Relaxed structures: Sn3S2Se4

The amount of P in Sn3S2Se4 was varied, by putting it in place of one S atom in cells of 36 and 18 atoms. In each cell the atoms and the lattice relaxed.

Sn3S2Se4 (P-3m1), relaxed in r2SCAN+D3(BJ) (VASP):
{"group": "P-3m1", "cell": {"a": 3.771, "c": 18.396}, "sites": [["S", "2d", "1/3", "2/3", 0.2507], ["Se", "2d", "1/3", "2/3", 0.5853], ["Se", "2d", "1/3", "2/3", 0.9135], ["Sn", "1a", 0, 0, 0], ["Sn", "2c", 0, 0, 0.3285]]}

Sn3S2Se4 (P-3m1), relaxed in rev-vdW-DF2 (VASP):
{"group": "P-3m1", "cell": {"a": 3.806, "c": 18.067}, "sites": [["S", "2d", "1/3", "2/3", 0.2476], ["Se", "2d", "1/3", "2/3", 0.5827], ["Se", "2d", "1/3", "2/3", 0.9106], ["Sn", "1a", 0, 0, 0], ["Sn", "2c", 0, 0, 0.3282]]}

P substituting for S in Sn3S2Se4 (P-3m1), 12.5% P, spin-polarized, relaxed in r2SCAN+D3(BJ) (VASP):
{"group": "P3m1", "cell": {"a": 7.583, "c": 18.129}, "sites": [["P", "1a", 0, 0, 0.7512], ["S", "1b", "1/3", "2/3", 0.2504], ["S", "3d", 0.3336, 0.1668, 0.2507], ["S", "3d", 0.5019, 0.0039, 0.7525], ["Se", "1a", 0, 0, 0.0843], ["Se", "1a", 0, 0, 0.4161], ["Se", "1b", "1/3", "2/3", 0.589], ["Se", "1b", "1/3", "2/3", 0.9099], ["Se", "3d", 0.0002, 0.5001, 0.4163], ["Se", "3d", 0.3301, 0.165, 0.9087], ["Se", "3d", 0.3328, 0.1664, 0.5867], ["Se", "3d", 0.501, 0.0019, 0.0835], ["Sn", "1c", "2/3", "1/3", 0.3296], ["Sn", "1c", "2/3", "1/3", 0.6718], ["Sn", "1c", "2/3", "1/3", 0.9954], ["Sn", "3d", 0.1665, 0.3331, 0.9968], ["Sn", "3d", 0.1666, 0.3331, 0.3293], ["Sn", "3d", 0.1679, 0.3357, 0.6762]]}

P substituting for S in Sn3S2Se4 (P-3m1), 12.5% P, spin-polarized, relaxed in rev-vdW-DF2 (VASP):
{"group": "P3m1", "cell": {"a": 7.666, "c": 17.715}, "sites": [["P", "1a", 0, 0, 0.764], ["S", "1b", "1/3", "2/3", 0.2477], ["S", "3d", 0.3341, 0.1671, 0.248], ["S", "3d", 0.5036, 0.0071, 0.7592], ["Se", "1a", 0, 0, 0.0835], ["Se", "1a", 0, 0, 0.4196], ["Se", "1b", "1/3", "2/3", 0.5927], ["Se", "1b", "1/3", "2/3", 0.9023], ["Se", "3d", 0.0007, 0.5004, 0.4199], ["Se", "3d", 0.3262, 0.1631, 0.8997], ["Se", "3d", 0.3313, 0.1656, 0.587], ["Se", "3d", 0.5015, 0.0031, 0.0817], ["Sn", "1c", "2/3", "1/3", 0.3301], ["Sn", "1c", "2/3", "1/3", 0.674], ["Sn", "1c", "2/3", "1/3", 0.9894], ["Sn", "3d", 0.1657, 0.3314, 0.6815], ["Sn", "3d", 0.1663, 0.3327, 0.9923], ["Sn", "3d", 0.1666, 0.3332, 0.3296]]}

P substituting for S in Sn3S2Se4 (P-3m1), 25% P, relaxed in r2SCAN+D3(BJ) (VASP):
18
Lattice="1.927 -3.3086 -0.0468 1.9019 3.2941 0 -0.4045 0.2335 35.3878" pbc="T T T"
Sn 0.025 -0.019 0.109
Se 1.961 -1.137 1.651
S 1.989 1.043 4.64
Sn 0.099 -0.061 6.072
Se 2.039 -1.181 7.61
Se 2.081 0.99 10.673
Sn 0.09 -0.056 12.265
P 2.123 -1.23 13.726
Se 1.456 1.351 15.497
Sn 3.423 0.216 17.348
Se 1.456 -0.845 18.913
S 1.376 1.397 21.862
Sn 3.315 0.278 23.254
Se 1.422 -0.825 24.836
Se 1.45 1.355 27.94
Sn 3.386 0.237 29.478
S 1.494 -0.867 30.908
Se 1.513 1.318 33.906

P substituting for S in Sn3S2Se4 (P-3m1), 25% P, relaxed in rev-vdW-DF2 (VASP):
18
Lattice="1.9597 -3.3451 -0.0337 1.9171 3.3205 0 -0.2982 0.1721 34.6842" pbc="T T T"
Sn 0.011 -0.011 0.094
Se 1.965 -1.139 1.671
S 1.969 1.072 4.44
Sn 0.054 -0.035 5.886
Se 2.015 -1.168 7.467
Se 2.087 1.005 10.301
Sn 0.058 -0.038 11.891
P 2.133 -1.236 13.493
Se 1.579 1.298 15.08
Sn 3.564 0.152 17.148
Se 1.579 -0.916 18.719
S 1.532 1.325 21.431
Sn 3.493 0.192 22.863
Se 1.571 -0.911 24.463
Se 1.598 1.287 27.37
Sn 3.553 0.158 28.942
S 1.635 -0.948 30.389
Se 1.635 1.265 33.17
